Crystal record: NbNiSi (Imma)

The starting structure is a calculated one from the Alexandria database (agm002022596).

How was it computed?
r2SCAN: meta-GGA DFT (our DFT code), gave the structure
HSE06: hybrid DFT (our DFT code), relaxed for itself

Computing times, on virtual CPUs of a shared AMD EPYC server
Method | k-points | One run
r2SCAN (our DFT code) | 10×10×10 | 62 s on 1 CPU
SCAN (VASP) | 10×10×10 | not given
HSE06 (our DFT code) | 8×8×8 | 58 s on 4 CPUs
HISS (our DFT code) | 8×8×8 | 57 s on 4 CPUs
One run is the wall time to compute the 6-atom cell from scratch, at fixed geometry with those k-points, plus any analysis of its bands, orbitals and charges, which differs between methods.

The properties listed below are for a state with no moment on Ni. The plasma energy is the unscreened one, from the bands' slopes on the Fermi surface, which was sampled on a fine grid of its own, and not on the k-mesh. It is not the plasmon's energy, which is shifted by transitions between bands. Among metals that have been measured, Drude fits to optical data mostly come within 10% of such values for simple and noble metals. They are up to about 40% lower for transition metals and their compounds, and lower still for strongly correlated ones. The mean over directions is a root mean square. The resistivity is only the part that phonons cause in a perfect, ordered crystal, by the Boltzmann equation with harmonic phonons and no thermal expansion. In tests, half of 74 compounds measured 1.1 to 2 times r2SCAN's value, or 1.2 to 2.1 times PBEsol's, in part from their defects. A quarter measured more, carbides often several times as much, and a few about a third less than was computed. The mean over directions is the inverse of the mean conductivity, and is near a polycrystal's value. HSE06 tends to make a metal's bands too wide and its moments too large, so a GGA is often nearer to measurement.

Where are the atoms?
The crystal is orthorhombic (Imma). Its primitive cell in fractional coordinates:
a, b, c = 4.777, 4.777, 4.777 Å; α, β, γ = 120.05°, 118.4°, 91.35°
Si 0.5 0 0.5
Si 0 0 0
Ni 0 0.5 0
Ni 0 0 0.5
Nb 0.3791 0.6291 0.75
Nb 0.6209 0.3709 0.25

What does the calculation predict?
Formation energy (eV/atom): r2SCAN gives −0.689, HSE06 gives −0.697
Volume per atom (Å³): r2SCAN gives 12.99, HSE06 gives 12.91
Resistivity from phonons at 300 K (mean over directions), in μΩ cm: r2SCAN gives 25.8
Drude plasma energy (mean over directions), in eV: r2SCAN gives 3.43

It has no band gap in r2SCAN, and the states at the Fermi level are mainly Nb d and Ni d. It has none in HSE06 or HISS either.

What is known of its stability?
At 0 K, r2SCAN finds no imaginary vibration in a supercell of 384 atoms.